Computed properties of Ga4AlBN2As4 (Cm)

Ga4AlBN2As4 was derived from In2AlNAs2 (P3m1; itself made from InAs by substitution) by replacing In by Ga, then replacing 50% of the Al by B in an ordered pattern.

How was it computed?
The geometry is from r2SCAN (our DFT code, 500 eV cutoff) under symmetry constraints. Values from the hybrid HSE06 (our DFT code) follow a separate relaxation.

Computing times, on virtual CPUs of a shared AMD EPYC server
Method | k-points | One run
r2SCAN (our DFT code) | 8×8×8 | 3.7 min on 2 CPUs
TM (VASP) | 8×8×8 | not given
r2SCAN+D3(BJ)-ATM (our DFT code) | 8×8×8 | 1.8 min on 2 CPUs
HSE06 (our DFT code) | 8×8×8 | 2 min on 16 CPUs
HSEsol (our DFT code) | 8×8×8 | 2.3 min on 16 CPUs
One run is the wall time to compute the 12-atom cell from scratch, at fixed geometry with those k-points, plus any analysis of its bands, orbitals and charges, which differs between methods.

HSE06 tends to make a metal's bands too wide and its moments too large, so a GGA is often nearer to measurement.

Where are the atoms?
The crystal is monoclinic (Cm). Its primitive cell in extended XYZ format, in Å:
12
Lattice="-3.6106 0 0 0 6.3903 -0.0233 -1.8053 -3.1615 -8.9692" pbc="T T T"
N -1.805 -3.094 -8.948
N -3.611 -0.014 -8.965
B -1.805 -1.03 -3.694
Al -3.611 2.146 -3.787
As -3.611 4.425 -3.016
As -1.805 0.894 -2.937
As -1.805 -1.04 -5.828
As -3.611 2.138 -6.156
Ga -3.611 4.252 -0.529
Ga -1.805 1.044 -0.516
Ga -1.805 3.303 -7.043
Ga -3.611 -0.023 -7.003

What does the calculation predict?
Formation energy (eV/atom): r2SCAN gives −0.154, HSE06 gives −0.112
Volume per atom (Å³): r2SCAN gives 17.27, HSE06 gives 17.25

It has no band gap in r2SCAN. It has none in HSE06 or HSEsol either.

What is known of its stability?
At 0 K, r2SCAN finds no imaginary vibration at the zone centre. Its r2SCAN energy of mixing from Ga2AlNAs2 and Ga2BNAs2 in the P3m1 structure is +20 meV/atom.